Trigonal LiCo2OF3 from first principles

The starting structure is Materials Project mp-765718.

Method
VASP relaxed the atoms and the lattice in PBE+U, with PBE PAW potentials (Li_sv, O, F, Co), a 520 eV cutoff, Gaussian smearing of 0.05 eV, U = 3.32 eV on Co d and 5×5×5 k-points along the computed cell's own vectors. r2SCAN was run once at that geometry, with no U, from the same starting spins. The spins are collinear and spin–orbit coupling is left out, so no moment has an orbital part. An atom's moment is the part within a sphere round it, so the atoms' moments needn't add up to the cell's. In a test, such moments on V to Ni lay typically 0.2 to 0.4 μB from measured ordered moments. In a test, a search of spin orders like the one below ended with antiparallel spins for three in four known antiferromagnets, and with parallel ones for seven in eight ferromagnets.

Computing times, on virtual CPUs of a shared server
Method | k-points | Work | Runs | Total CPU time
PBE+U (VASP) | 5×5×5 | 1 cell of 14 atoms, relaxed | 7 | 2.2 h
r2SCAN (VASP) | 5×5×5 | 1 cell of 14 atoms, fixed geometry | 1 | 80 min
A total includes any relaxation, mostly from another method's geometry, and further runs for band edges, spin states, other properties or references, whose cells and meshes can differ.

The PBE+U formation energy is against the pure elements, each relaxed by the same method but with no U on Co. It includes the fitted corrections of Wang et al. (2021) that the Materials Project uses: −0.687 eV for each O, −0.462 eV for each F and −1.638 eV for each Co. In a test on known compounds, such values lay typically 0.05 eV per atom from measured enthalpies, and over 0.18 in one case of ten. It doesn't show whether the crystal is stable against other compounds.

Structure
The crystal is trigonal (R3m). Its 14-atom cell in JSON:
{"lattice_angstrom": [[3.0112, 1.7385, 5.0417], [-3.0112, 1.7385, 5.0417], [0.0, -3.477, 5.0417]], "species": ["Li", "Li", "O", "O", "F", "F", "F", "F", "F", "F", "Co", "Co", "Co", "Co"], "fractional": [[0.4974, 0.4974, 0.4974], [0.1403, 0.1403, 0.1403], [0.7284, 0.7284, 0.7284], [0.2699, 0.2699, 0.2699], [0.2576, 0.7399, 0.7399], [0.7399, 0.2576, 0.7399], [0.7399, 0.7399, 0.2576], [0.2634, 0.7424, 0.2634], [0.2634, 0.2634, 0.7424], [0.7424, 0.2634, 0.2634], [0.4969, 0.0094, 0.4969], [0.0094, 0.4969, 0.4969], [0.8542, 0.8542, 0.8542], [0.4969, 0.4969, 0.0094]]}

Spin moments in μB, in the same order of atoms:
PBE+U: 0.00 0.00 −0.02 0.05 −0.03 −0.03 0.01 0.00 0.06 0.00 2.73 2.73 −2.73 −2.73
r2SCAN: 0.00 0.00 −0.04 0.06 −0.04 −0.04 0.01 0.00 0.06 0.00 2.67 2.67 −2.66 −2.68

Results
Net spin moment of the 14-atom cell: PBE+U gives 0.00 μB, r2SCAN gives 0.00 μB
Formation energy: PBE+U gives −2.246 eV/atom
Volume: PBE+U gives 11.31 Å³ per atom

In PBE+U the state given has antiparallel spins that cancel, and a gap at the computed k-points. Its spins started with sizes of 4 μB on Co. The crystal was first relaxed from a start with parallel spins, and two other patterns of signs were then tried at that geometry. The lower lay 16 meV per atom of Co below the first state, so it was relaxed in its turn and is the one given. The first had parallel spins, with a net moment of 12.00 μB for this cell. An order that wasn't tried may lie lower. The relaxation kept the symmetry of the atoms and their starting spins. Any distortions of under 0.02 Å were then averaged out.